Relaxed structures: TaS2

One point defect at a time was put into TaS2: S vacancy (site 1 of 2); O interstitial. The perfect cell has 24 atoms. Its lattice was held, and the atoms relaxed.

A neutral S vacancy (site 1 of 2) in TaS2 (R-3m), 24-atom cell, relaxed in PBE+D3(BJ) (VASP):
{"group": "R3m", "cell": {"a": 6.657, "c": 35.205}, "sites": [["S", "3a", 0, 0, 0.2071], ["S", "3a", 0, 0, 0.374], ["S", "3a", 0, 0, 0.6282], ["S", "9b", 0.0001, 0.5001, 0.6282], ["S", "9b", 0.1667, 0.3334, 0.5404], ["S", "9b", 0.1677, 0.3354, 0.126], ["S", "9b", 0.1678, 0.3357, 0.7047], ["Ta", "3a", 0, 0, 0.0825], ["Ta", "3a", 0, 0, 0.9175], ["Ta", "9b", 0.1667, 0.3333, 0.2511], ["Ta", "9b", 0.1715, 0.3431, 0.4157]]}

A neutral O interstitial in TaS2 (R-3m), 24-atom cell, relaxed in PBE+D3(BJ) (VASP):
25
Lattice="-3.3285 5.7651 0 -3.3285 -5.7651 0 0 3.8434 11.7349" pbc="T T T"
S -3.128 -3.77 1.198
S -1.663 -1.004 1.311
S -3.328 1.849 1.316
S -5.064 -1.098 1.403
Ta -3.377 -0.075 2.807
Ta -1.492 2.593 2.798
Ta -3.403 5.912 2.766
Ta -4.887 2.902 2.966
O -3.099 2.916 4.151
S -3.435 -2.012 4.375
S -5.015 0.903 4.372
S -1.724 0.802 4.461
S -3.785 4.387 4.589
S -3.281 0.016 7.281
S -4.938 2.891 7.278
S -1.611 2.896 7.267
S -3.264 5.799 7.294
Ta -3.273 -1.909 8.818
Ta -4.933 0.982 8.844
Ta -1.616 0.977 8.823
Ta -3.273 3.861 8.813
S -3.27 1.945 10.369
S -4.936 4.815 10.355
S -1.606 4.817 10.37
S -3.282 7.704 10.37
